Relaxed structures: TaNb2Co3

In TaNb2Co3, the spins of the Co atoms were started parallel, alternating in sign from one plane of Co to the next, or absent. The atoms, the lattice and the sizes of the moments relaxed in each state.

TaNb2Co3 (P4/mmm), spins ferromagnetic, relaxed in PBEsol:
{"group": "P4/mmm", "cell": {"a": 3.039, "c": 9.156}, "sites": [["Co", "1c", 0.5, 0.5, 0], ["Co", "2h", 0.5, 0.5, 0.3374], ["Nb", "2g", 0, 0, 0.1663], ["Ta", "1b", 0, 0, 0.5]]}

TaNb2Co3 (started in P4/mmm), spins alternating (100) planes, relaxed in PBEsol:
{"group": "Pmmm", "cell": {"a": 2.762, "b": 3.575, "c": 8.272}, "sites": [["Co", "1f", 0.5, 0.5, 0], ["Co", "2t", 0.5, 0.5, 0.3347], ["Nb", "2q", 0, 0, 0.1653], ["Ta", "1c", 0, 0, 0.5]]}

TaNb2Co3 (P4/mmm), spins alternating (110) planes, relaxed in PBEsol:
{"group": "P4/mmm", "cell": {"a": 3.08, "c": 8.849}, "sites": [["Co", "1c", 0.5, 0.5, 0], ["Co", "2h", 0.5, 0.5, 0.3377], ["Nb", "2g", 0, 0, 0.166], ["Ta", "1b", 0, 0, 0.5]]}

TaNb2Co3 (P4/mmm), no spin, relaxed in PBEsol:
{"group": "P4/mmm", "cell": {"a": 2.765, "c": 10.689}, "sites": [["Co", "1c", 0.5, 0.5, 0], ["Co", "2h", 0.5, 0.5, 0.3362], ["Nb", "2g", 0, 0, 0.1666], ["Ta", "1b", 0, 0, 0.5]]}
